Relaxed structures: Rh2Sn

Films of Rh2Sn with (001) faces were cut to different thicknesses. Each has the bulk's composition, and bare surfaces. The in-plane lattice was held at the bulk's, and all atoms relaxed.

The (001) surface of Rh2Sn (Pnma), 4.0 Å film, relaxed in r2SCAN:
6
Lattice="5.547 0 0 0 4.2239 0 0 0 15.8966" pbc="T T F"
Sn 1.025 1.056 6.54
Rh 3.799 1.056 6.779
Rh 2.412 3.168 7.948
Rh 5.185 3.168 7.948
Rh 1.025 1.056 9.117
Sn 3.799 1.056 9.357

The (001) surface of Rh2Sn (Pnma), 4.0 Å film, relaxed in PBEsol:
6
Lattice="5.5169 0 0 0 4.1978 0 0 0 15.8966" pbc="T T F"
Sn 1.019 1.049 6.516
Rh 3.778 1.049 6.809
Rh 2.399 3.148 7.947
Rh 5.157 3.148 7.949
Rh 1.02 1.049 9.088
Sn 3.778 1.049 9.381

The (001) surface of Rh2Sn (Pnma), 8.0 Å film, relaxed in r2SCAN:
12
Lattice="5.547 0 0 0 4.2239 0 0 0 19.9075" pbc="T T F"
Sn 1.087 1.056 6.701
Rh 3.834 1.056 6.698
Rh 5.247 3.168 7.778
Rh 2.433 3.168 8.029
Sn 3.75 1.056 9.227
Rh 0.875 1.056 9.4
Rh 4.672 3.168 10.508
Sn 1.797 3.168 10.681
Rh 3.114 1.056 11.878
Rh 0.3 1.056 12.129
Rh 1.713 3.168 13.209
Sn 4.46 3.168 13.207

The (001) surface of Rh2Sn (Pnma), 8.0 Å film, relaxed in PBEsol:
12
Lattice="5.5169 0 0 0 4.1978 0 0 0 19.9075" pbc="T T F"
Sn 1.075 1.049 6.699
Rh 3.814 1.049 6.719
Rh 5.203 3.148 7.798
Rh 2.406 3.148 8.019
Sn 3.712 1.049 9.236
Rh 0.856 1.049 9.401
Rh 4.661 3.148 10.507
Sn 1.805 3.148 10.671
Rh 3.111 1.049 11.888
Rh 0.314 1.049 12.11
Rh 1.703 3.148 13.189
Sn 4.442 3.148 13.208

The (001) surface of Rh2Sn (Pnma), 12.0 Å film, relaxed in r2SCAN:
18
Lattice="5.547 0 0 0 4.2239 0 0 0 23.9184" pbc="T T F"
Sn 1.059 1.056 6.69
Rh 3.799 1.056 6.669
Rh 5.242 3.168 7.785
Rh 2.417 3.168 8.019
Sn 3.775 1.056 9.185
Rh 0.913 1.056 9.39
Rh 4.651 3.168 10.518
Sn 1.748 3.168 10.732
Rh 3.046 1.056 11.76
Rh 0.272 1.056 12.158
Sn 4.522 3.168 13.186
Rh 1.878 3.168 13.401
Rh 3.687 1.056 14.528
Sn 1.001 1.056 14.733
Rh 5.19 3.168 15.9
Rh 2.468 3.168 16.134
Rh 1.025 1.056 17.25
Sn 3.833 1.056 17.228

The (001) surface of Rh2Sn (Pnma), 12.0 Å film, relaxed in PBEsol:
18
Lattice="5.5169 0 0 0 4.1978 0 0 0 23.9184" pbc="T T F"
Sn 1.051 1.049 6.695
Rh 3.783 1.049 6.695
Rh 5.203 3.148 7.808
Rh 2.393 3.148 8.022
Sn 3.741 1.049 9.2
Rh 0.901 1.049 9.396
Rh 4.638 3.148 10.522
Sn 1.754 3.148 10.736
Rh 3.042 1.049 11.776
Rh 0.283 1.049 12.143
Sn 4.513 3.148 13.183
Rh 1.879 3.148 13.396
Rh 3.659 1.049 14.522
Sn 0.983 1.049 14.719
Rh 5.152 3.148 15.897
Rh 2.445 3.148 16.11
Rh 1.024 1.049 17.223
Sn 3.81 1.049 17.224

The (001) surface of Rh2Sn (Pnma), 16.0 Å film, relaxed in r2SCAN:
24
Lattice="5.547 0 0 0 4.2239 0 0 0 27.9294" pbc="T T F"
Sn 1.06 1.056 6.684
Rh 3.802 1.056 6.668
Rh 5.239 3.168 7.775
Rh 2.413 3.168 8.013
Sn 3.764 1.056 9.185
Rh 0.903 1.056 9.388
Rh 4.666 3.168 10.496
Sn 1.754 3.168 10.724
Rh 3.037 1.056 11.766
Rh 0.277 1.056 12.163
Sn 4.49 3.168 13.146
Rh 1.833 3.168 13.39
Rh 3.714 1.056 14.54
Sn 1.057 1.056 14.783
Rh 5.27 3.168 15.766
Rh 2.51 3.168 16.164
Sn 3.793 1.056 17.205
Rh 0.881 1.056 17.433
Rh 4.644 3.168 18.541
Sn 1.783 3.168 18.745
Rh 3.134 1.056 19.916
Rh 0.308 1.056 20.154
Sn 4.487 3.168 21.246
Rh 1.745 3.168 21.261

The (001) surface of Rh2Sn (Pnma), 16.0 Å film, relaxed in PBEsol:
24
Lattice="5.5169 0 0 0 4.1978 0 0 0 27.9294" pbc="T T F"
Sn 1.05 1.049 6.696
Rh 3.785 1.049 6.7
Rh 5.198 3.148 7.805
Rh 2.388 3.148 8.021
Sn 3.729 1.049 9.204
Rh 0.888 1.049 9.401
Rh 4.647 3.148 10.508
Sn 1.756 3.148 10.733
Rh 3.032 1.049 11.787
Rh 0.286 1.049 12.156
Sn 4.48 3.148 13.15
Rh 1.831 3.148 13.39
Rh 3.686 1.049 14.539
Sn 1.037 1.049 14.779
Rh 5.231 3.148 15.774
Rh 2.485 3.148 16.143
Sn 3.761 1.049 17.196
Rh 0.87 1.049 17.421
Rh 4.629 3.148 18.528
Sn 1.788 3.148 18.725
Rh 3.129 1.049 19.908
Rh 0.319 1.049 20.125
Rh 1.732 3.148 21.23
Sn 4.467 3.148 21.234
